Relaxed structures: CaAuP

In CaAuP, every Ca atom was replaced by Mg or Cd. Each began in the structure of CaAuP, and the atoms and the lattice relaxed within its symmetry.

CaAuP (P63/mmc), relaxed in r2SCAN (VASP):
{"group": "P6_3/mmc", "cell": {"a": 4.261, "c": 7.951}, "sites": [["Au", "2c", "1/3", "2/3", 0.25], ["Ca", "2a", 0, 0, 0], ["P", "2d", "1/3", "2/3", 0.75]]}

CaAuP (P63/mmc), relaxed in BLYP (Quantum ESPRESSO):
{"group": "P6_3/mmc", "cell": {"a": 4.366, "c": 8.173}, "sites": [["Au", "2c", "1/3", "2/3", 0.25], ["Ca", "2a", 0, 0, 0], ["P", "2d", "1/3", "2/3", 0.75]]}

CaAuP (P63/mmc), relaxed in SCAN (VASP):
{"group": "P6_3/mmc", "cell": {"a": 4.211, "c": 7.988}, "sites": [["Au", "2c", "1/3", "2/3", 0.25], ["Ca", "2a", 0, 0, 0], ["P", "2d", "1/3", "2/3", 0.75]]}

CaAuP (P63/mmc), relaxed in TM (VASP):
{"group": "P6_3/mmc", "cell": {"a": 4.257, "c": 7.747}, "sites": [["Au", "2c", "1/3", "2/3", 0.25], ["Ca", "2a", 0, 0, 0], ["P", "2d", "1/3", "2/3", 0.75]]}

MgAuP (P63/mmc), unstable to distortion according to a learned potential, relaxed in PBEsol (VASP):
{"group": "P6_3/mmc", "cell": {"a": 4.153, "c": 7.211}, "sites": [["Au", "2c", "1/3", "2/3", 0.25], ["Mg", "2a", 0, 0, 0], ["P", "2d", "1/3", "2/3", 0.75]]}

MgAuP (P63/mmc), unstable to distortion according to a learned potential, relaxed in SCAN (VASP):
{"group": "P6_3/mmc", "cell": {"a": 4.115, "c": 7.288}, "sites": [["Au", "2c", "1/3", "2/3", 0.25], ["Mg", "2a", 0, 0, 0], ["P", "2d", "1/3", "2/3", 0.75]]}

MgAuP (P63/mmc), unstable to distortion according to a learned potential, relaxed in TM (VASP):
{"group": "P6_3/mmc", "cell": {"a": 4.179, "c": 7.012}, "sites": [["Au", "2c", "1/3", "2/3", 0.25], ["Mg", "2a", 0, 0, 0], ["P", "2d", "1/3", "2/3", 0.75]]}

MgAuP (P63/mmc), unstable to distortion according to a learned potential, relaxed in BLYP (SIESTA):
{"group": "P6_3/mmc", "cell": {"a": 4.303, "c": 7.483}, "sites": [["Au", "2c", "1/3", "2/3", 0.25], ["Mg", "2a", 0, 0, 0], ["P", "2d", "1/3", "2/3", 0.75]]}

CdAuP (P63/mmc), unstable to distortion according to a learned potential, relaxed in PBEsol (VASP):
{"group": "P6_3/mmc", "cell": {"a": 4.159, "c": 7.726}, "sites": [["Au", "2c", "1/3", "2/3", 0.25], ["Cd", "2a", 0, 0, 0], ["P", "2d", "1/3", "2/3", 0.75]]}

CdAuP (P63/mmc), unstable to distortion according to a learned potential, relaxed in BLYP (Quantum ESPRESSO):
{"group": "P6_3/mmc", "cell": {"a": 4.292, "c": 8.512}, "sites": [["Au", "2c", "1/3", "2/3", 0.25], ["Cd", "2a", 0, 0, 0], ["P", "2d", "1/3", "2/3", 0.75]]}

CdAuP (P63/mmc), unstable to distortion according to a learned potential, relaxed in SCAN (VASP):
{"group": "P6_3/mmc", "cell": {"a": 4.132, "c": 7.921}, "sites": [["Au", "2c", "1/3", "2/3", 0.25], ["Cd", "2a", 0, 0, 0], ["P", "2d", "1/3", "2/3", 0.75]]}

CdAuP (P63/mmc), unstable to distortion according to a learned potential, relaxed in TM (VASP):
{"group": "P6_3/mmc", "cell": {"a": 4.194, "c": 7.476}, "sites": [["Au", "2c", "1/3", "2/3", 0.25], ["Cd", "2a", 0, 0, 0], ["P", "2d", "1/3", "2/3", 0.75]]}

CdAuP (P63/mmc), held on the lattice of CaAuP, relaxed in r2SCAN (VASP):
{"group": "P6_3/mmc", "cell": {"a": 4.262, "c": 7.949}, "sites": [["Au", "2c", "1/3", "2/3", 0.25], ["Cd", "2a", 0, 0, 0], ["P", "2d", "1/3", "2/3", 0.75]]}

CdAuP (P63/mmc), held on the lattice of CaAuP, relaxed in PBEsol (VASP):
{"group": "P6_3/mmc", "cell": {"a": 4.233, "c": 7.841}, "sites": [["Au", "2c", "1/3", "2/3", 0.25], ["Cd", "2a", 0, 0, 0], ["P", "2d", "1/3", "2/3", 0.75]]}

CdAuP (P63/mmc), held on the lattice of CaAuP, relaxed in SCAN (VASP):
{"group": "P6_3/mmc", "cell": {"a": 4.214, "c": 7.978}, "sites": [["Au", "2c", "1/3", "2/3", 0.25], ["Cd", "2a", 0, 0, 0], ["P", "2d", "1/3", "2/3", 0.75]]}

CdAuP (P63/mmc), held on the lattice of CaAuP, relaxed in TM (VASP):
{"group": "P6_3/mmc", "cell": {"a": 4.259, "c": 7.746}, "sites": [["Au", "2c", "1/3", "2/3", 0.25], ["Cd", "2a", 0, 0, 0], ["P", "2d", "1/3", "2/3", 0.75]]}

CdAuP (P63/mmc), held on the lattice of CaAuP, relaxed in BLYP (SIESTA):
{"group": "P6_3/mmc", "cell": {"a": 4.398, "c": 8.142}, "sites": [["Au", "2c", "1/3", "2/3", 0.25], ["Cd", "2a", 0, 0, 0], ["P", "2d", "1/3", "2/3", 0.75]]}
